Relaxed structures: Cd4SSe3

In Cd4SSe3, one Cd atom in 24 (site 3 of 8) was replaced by Ga, Ag or Hg. All runs used one cell of 48 atoms, in which the atoms and the lattice relaxed.

Cd4SSe3 (P3m1), relaxed in r2SCAN+rVV10:
{"group": "P3m1", "cell": {"a": 4.272, "c": 27.876}, "sites": [["Cd", "1b", "1/3", "2/3", 0.125], ["Cd", "1b", "1/3", "2/3", 0.3699], ["Cd", "1b", "1/3", "2/3", 0.6249], ["Cd", "1b", "1/3", "2/3", 0.8802], ["Cd", "1c", "2/3", "1/3", 0.2526], ["Cd", "1c", "2/3", "1/3", 0.4974], ["Cd", "1c", "2/3", "1/3", 0.7525], ["Cd", "1c", "2/3", "1/3", 0.9974], ["S", "1b", "1/3", "2/3", 0.2789], ["S", "1c", "2/3", "1/3", 0.9064], ["Se", "1b", "1/3", "2/3", 0.0301], ["Se", "1b", "1/3", "2/3", 0.5301], ["Se", "1b", "1/3", "2/3", 0.7851], ["Se", "1c", "2/3", "1/3", 0.1576], ["Se", "1c", "2/3", "1/3", 0.4026], ["Se", "1c", "2/3", "1/3", 0.6576]]}

Ga substituting for Cd (site 3 of 8) in Cd4SSe3 (P3m1), 1 in 24, spin-polarized, relaxed in r2SCAN:
{"group": "P31m", "cell": {"a": 7.435, "c": 27.992}, "sites": [["Cd", "1a", 0, 0, 0.1246], ["Cd", "1a", 0, 0, 0.3692], ["Cd", "1a", 0, 0, 0.882], ["Cd", "2b", "1/3", "2/3", 0.1248], ["Cd", "2b", "1/3", "2/3", 0.3706], ["Cd", "2b", "1/3", "2/3", 0.6247], ["Cd", "2b", "1/3", "2/3", 0.8796], ["Cd", "3c", 0, 0.6659, 0.2525], ["Cd", "3c", 0, 0.666, 0.997], ["Cd", "3c", 0, 0.6682, 0.498], ["Cd", "3c", 0, 0.6701, 0.7527], ["Ga", "1a", 0, 0, 0.6255], ["S", "1a", 0, 0, 0.2789], ["S", "2b", "1/3", "2/3", 0.2799], ["S", "3c", 0, 0.6654, 0.9054], ["Se", "1a", 0, 0, 0.0293], ["Se", "1a", 0, 0, 0.5362], ["Se", "1a", 0, 0, 0.7858], ["Se", "2b", "1/3", "2/3", 0.0297], ["Se", "2b", "1/3", "2/3", 0.5306], ["Se", "2b", "1/3", "2/3", 0.7829], ["Se", "3c", 0, 0.6667, 0.1575], ["Se", "3c", 0, 0.6685, 0.404], ["Se", "3c", 0, 0.6834, 0.6556]]}

Ga substituting for Cd (site 3 of 8) in Cd4SSe3 (P3m1), 1 in 24, spin-polarized, relaxed in PBEsol:
{"group": "P31m", "cell": {"a": 7.367, "c": 27.77}, "sites": [["Cd", "1a", 0, 0, 0.1245], ["Cd", "1a", 0, 0, 0.369], ["Cd", "1a", 0, 0, 0.882], ["Cd", "2b", "1/3", "2/3", 0.1248], ["Cd", "2b", "1/3", "2/3", 0.3704], ["Cd", "2b", "1/3", "2/3", 0.6244], ["Cd", "2b", "1/3", "2/3", 0.8798], ["Cd", "3c", 0, 0.3302, 0.7527], ["Cd", "3c", 0, 0.3314, 0.4978], ["Cd", "3c", 0, 0.334, 0.9969], ["Cd", "3c", 0, 0.3341, 0.2526], ["Ga", "1a", 0, 0, 0.6257], ["S", "1a", 0, 0, 0.2788], ["S", "2b", "1/3", "2/3", 0.2798], ["S", "3c", 0, 0.3345, 0.9055], ["Se", "1a", 0, 0, 0.0294], ["Se", "1a", 0, 0, 0.5358], ["Se", "1a", 0, 0, 0.7859], ["Se", "2b", "1/3", "2/3", 0.0298], ["Se", "2b", "1/3", "2/3", 0.5303], ["Se", "2b", "1/3", "2/3", 0.7833], ["Se", "3c", 0, 0.3193, 0.6559], ["Se", "3c", 0, 0.3316, 0.4038], ["Se", "3c", 0, 0.3333, 0.1576]]}

Ga substituting for Cd (site 3 of 8) in Cd4SSe3 (P3m1), 1 in 24, spin-polarized, relaxed in r2SCAN+rVV10:
{"group": "P31m", "cell": {"a": 7.395, "c": 27.853}, "sites": [["Cd", "1a", 0, 0, 0.1244], ["Cd", "1a", 0, 0, 0.369], ["Cd", "1a", 0, 0, 0.8823], ["Cd", "2b", "1/3", "2/3", 0.1247], ["Cd", "2b", "1/3", "2/3", 0.3705], ["Cd", "2b", "1/3", "2/3", 0.6249], ["Cd", "2b", "1/3", "2/3", 0.8795], ["Cd", "3c", 0, 0.6658, 0.2525], ["Cd", "3c", 0, 0.6658, 0.9969], ["Cd", "3c", 0, 0.6684, 0.498], ["Cd", "3c", 0, 0.6704, 0.7526], ["Ga", "1a", 0, 0, 0.6255], ["S", "1a", 0, 0, 0.2787], ["S", "2b", "1/3", "2/3", 0.2798], ["S", "3c", 0, 0.6652, 0.9053], ["Se", "1a", 0, 0, 0.0292], ["Se", "1a", 0, 0, 0.5363], ["Se", "1a", 0, 0, 0.7861], ["Se", "2b", "1/3", "2/3", 0.0297], ["Se", "2b", "1/3", "2/3", 0.5307], ["Se", "2b", "1/3", "2/3", 0.7829], ["Se", "3c", 0, 0.6668, 0.1575], ["Se", "3c", 0, 0.6686, 0.404], ["Se", "3c", 0, 0.6836, 0.6557]]}

Ag substituting for Cd (site 3 of 8) in Cd4SSe3 (P3m1), 1 in 24, spin-polarized, relaxed in r2SCAN:
{"group": "P31m", "cell": {"a": 7.414, "c": 28.086}, "sites": [["Ag", "1a", 0, 0, 0.6249], ["Cd", "1a", 0, 0, 0.1248], ["Cd", "1a", 0, 0, 0.3701], ["Cd", "1a", 0, 0, 0.8798], ["Cd", "2b", "1/3", "2/3", 0.1249], ["Cd", "2b", "1/3", "2/3", 0.3697], ["Cd", "2b", "1/3", "2/3", 0.625], ["Cd", "2b", "1/3", "2/3", 0.88], ["Cd", "3c", 0, 0.6663, 0.7516], ["Cd", "3c", 0, 0.6667, 0.9973], ["Cd", "3c", 0, 0.6669, 0.2525], ["Cd", "3c", 0, 0.6703, 0.4975], ["S", "1a", 0, 0, 0.2793], ["S", "2b", "1/3", "2/3", 0.279], ["S", "3c", 0, 0.6668, 0.9065], ["Se", "1a", 0, 0, 0.0302], ["Se", "1a", 0, 0, 0.5314], ["Se", "1a", 0, 0, 0.785], ["Se", "2b", "1/3", "2/3", 0.0302], ["Se", "2b", "1/3", "2/3", 0.5305], ["Se", "2b", "1/3", "2/3", 0.7851], ["Se", "3c", 0, 0.6661, 0.4028], ["Se", "3c", 0, 0.6667, 0.1577], ["Se", "3c", 0, 0.6707, 0.6575]]}

Ag substituting for Cd (site 3 of 8) in Cd4SSe3 (P3m1), 1 in 24, spin-polarized, relaxed in PBEsol:
{"group": "P31m", "cell": {"a": 7.348, "c": 27.835}, "sites": [["Ag", "1a", 0, 0, 0.3752], ["Cd", "1a", 0, 0, 0.1204], ["Cd", "1a", 0, 0, 0.6299], ["Cd", "1a", 0, 0, 0.8752], ["Cd", "2b", "1/3", "2/3", 0.1202], ["Cd", "2b", "1/3", "2/3", 0.3746], ["Cd", "2b", "1/3", "2/3", 0.6302], ["Cd", "2b", "1/3", "2/3", 0.8752], ["Cd", "3c", 0, 0.6662, 0.2487], ["Cd", "3c", 0, 0.6667, 0.0029], ["Cd", "3c", 0, 0.6668, 0.7473], ["Cd", "3c", 0, 0.6704, 0.5022], ["S", "1a", 0, 0, 0.7207], ["S", "2b", "1/3", "2/3", 0.7209], ["S", "3c", 0, 0.6668, 0.0936], ["Se", "1a", 0, 0, 0.2152], ["Se", "1a", 0, 0, 0.468], ["Se", "1a", 0, 0, 0.9698], ["Se", "2b", "1/3", "2/3", 0.215], ["Se", "2b", "1/3", "2/3", 0.4693], ["Se", "2b", "1/3", "2/3", 0.9698], ["Se", "3c", 0, 0.6663, 0.597], ["Se", "3c", 0, 0.6667, 0.8422], ["Se", "3c", 0, 0.6725, 0.3428]]}

Ag substituting for Cd (site 3 of 8) in Cd4SSe3 (P3m1), 1 in 24, spin-polarized, relaxed in r2SCAN+rVV10:
{"group": "P31m", "cell": {"a": 7.375, "c": 27.948}, "sites": [["Ag", "1a", 0, 0, 0.6247], ["Cd", "1a", 0, 0, 0.1248], ["Cd", "1a", 0, 0, 0.3702], ["Cd", "1a", 0, 0, 0.8796], ["Cd", "2b", "1/3", "2/3", 0.1248], ["Cd", "2b", "1/3", "2/3", 0.3698], ["Cd", "2b", "1/3", "2/3", 0.6251], ["Cd", "2b", "1/3", "2/3", 0.8799], ["Cd", "3c", 0, 0.3298, 0.4976], ["Cd", "3c", 0, 0.333, 0.2526], ["Cd", "3c", 0, 0.3333, 0.9972], ["Cd", "3c", 0, 0.3337, 0.7514], ["S", "1a", 0, 0, 0.2793], ["S", "2b", "1/3", "2/3", 0.279], ["S", "3c", 0, 0.3332, 0.9065], ["Se", "1a", 0, 0, 0.0303], ["Se", "1a", 0, 0, 0.5314], ["Se", "1a", 0, 0, 0.7849], ["Se", "2b", "1/3", "2/3", 0.0303], ["Se", "2b", "1/3", "2/3", 0.5305], ["Se", "2b", "1/3", "2/3", 0.7851], ["Se", "3c", 0, 0.3289, 0.6574], ["Se", "3c", 0, 0.3333, 0.1578], ["Se", "3c", 0, 0.3339, 0.4029]]}

Hg substituting for Cd (site 3 of 8) in Cd4SSe3 (P3m1), 1 in 24, relaxed in r2SCAN:
{"group": "P31m", "cell": {"a": 7.442, "c": 28.024}, "sites": [["Cd", "1a", 0, 0, 0.125], ["Cd", "1a", 0, 0, 0.3699], ["Cd", "1a", 0, 0, 0.8802], ["Cd", "2b", "1/3", "2/3", 0.125], ["Cd", "2b", "1/3", "2/3", 0.3697], ["Cd", "2b", "1/3", "2/3", 0.6247], ["Cd", "2b", "1/3", "2/3", 0.8803], ["Cd", "3c", 0, 0.3332, 0.2525], ["Cd", "3c", 0, 0.3333, 0.7528], ["Cd", "3c", 0, 0.3333, 0.9976], ["Cd", "3c", 0, 0.3341, 0.4973], ["Hg", "1a", 0, 0, 0.6247], ["S", "1a", 0, 0, 0.2789], ["S", "2b", "1/3", "2/3", 0.2788], ["S", "3c", 0, 0.3333, 0.9066], ["Se", "1a", 0, 0, 0.0302], ["Se", "1a", 0, 0, 0.5292], ["Se", "1a", 0, 0, 0.7852], ["Se", "2b", "1/3", "2/3", 0.0302], ["Se", "2b", "1/3", "2/3", 0.53], ["Se", "2b", "1/3", "2/3", 0.7853], ["Se", "3c", 0, 0.3333, 0.1575], ["Se", "3c", 0, 0.3335, 0.4024], ["Se", "3c", 0, 0.3355, 0.6579]]}

Hg substituting for Cd (site 3 of 8) in Cd4SSe3 (P3m1), 1 in 24, relaxed in PBEsol:
{"group": "P31m", "cell": {"a": 7.375, "c": 27.794}, "sites": [["Cd", "1a", 0, 0, 0.125], ["Cd", "1a", 0, 0, 0.3697], ["Cd", "1a", 0, 0, 0.8803], ["Cd", "2b", "1/3", "2/3", 0.125], ["Cd", "2b", "1/3", "2/3", 0.3696], ["Cd", "2b", "1/3", "2/3", 0.6247], ["Cd", "2b", "1/3", "2/3", 0.8804], ["Cd", "3c", 0, 0.666, 0.4972], ["Cd", "3c", 0, 0.6666, 0.7528], ["Cd", "3c", 0, 0.6667, 0.9974], ["Cd", "3c", 0, 0.6668, 0.2526], ["Hg", "1a", 0, 0, 0.6247], ["S", "1a", 0, 0, 0.2788], ["S", "2b", "1/3", "2/3", 0.2787], ["S", "3c", 0, 0.6667, 0.9066], ["Se", "1a", 0, 0, 0.0302], ["Se", "1a", 0, 0, 0.5293], ["Se", "1a", 0, 0, 0.7853], ["Se", "2b", "1/3", "2/3", 0.0302], ["Se", "2b", "1/3", "2/3", 0.53], ["Se", "2b", "1/3", "2/3", 0.7854], ["Se", "3c", 0, 0.6646, 0.658], ["Se", "3c", 0, 0.6665, 0.4024], ["Se", "3c", 0, 0.6667, 0.1576]]}

Hg substituting for Cd (site 3 of 8) in Cd4SSe3 (P3m1), 1 in 24, relaxed in r2SCAN+rVV10:
{"group": "P31m", "cell": {"a": 7.401, "c": 27.889}, "sites": [["Cd", "1a", 0, 0, 0.125], ["Cd", "1a", 0, 0, 0.3698], ["Cd", "1a", 0, 0, 0.8803], ["Cd", "2b", "1/3", "2/3", 0.125], ["Cd", "2b", "1/3", "2/3", 0.3696], ["Cd", "2b", "1/3", "2/3", 0.6248], ["Cd", "2b", "1/3", "2/3", 0.8804], ["Cd", "3c", 0, 0.6658, 0.4972], ["Cd", "3c", 0, 0.6667, 0.9975], ["Cd", "3c", 0, 0.6667, 0.7528], ["Cd", "3c", 0, 0.6668, 0.2526], ["Hg", "1a", 0, 0, 0.6246], ["S", "1a", 0, 0, 0.2788], ["S", "2b", "1/3", "2/3", 0.2787], ["S", "3c", 0, 0.6667, 0.9065], ["Se", "1a", 0, 0, 0.0302], ["Se", "1a", 0, 0, 0.5292], ["Se", "1a", 0, 0, 0.7853], ["Se", "2b", "1/3", "2/3", 0.0302], ["Se", "2b", "1/3", "2/3", 0.5301], ["Se", "2b", "1/3", "2/3", 0.7854], ["Se", "3c", 0, 0.6646, 0.658], ["Se", "3c", 0, 0.6665, 0.4024], ["Se", "3c", 0, 0.6667, 0.1576]]}
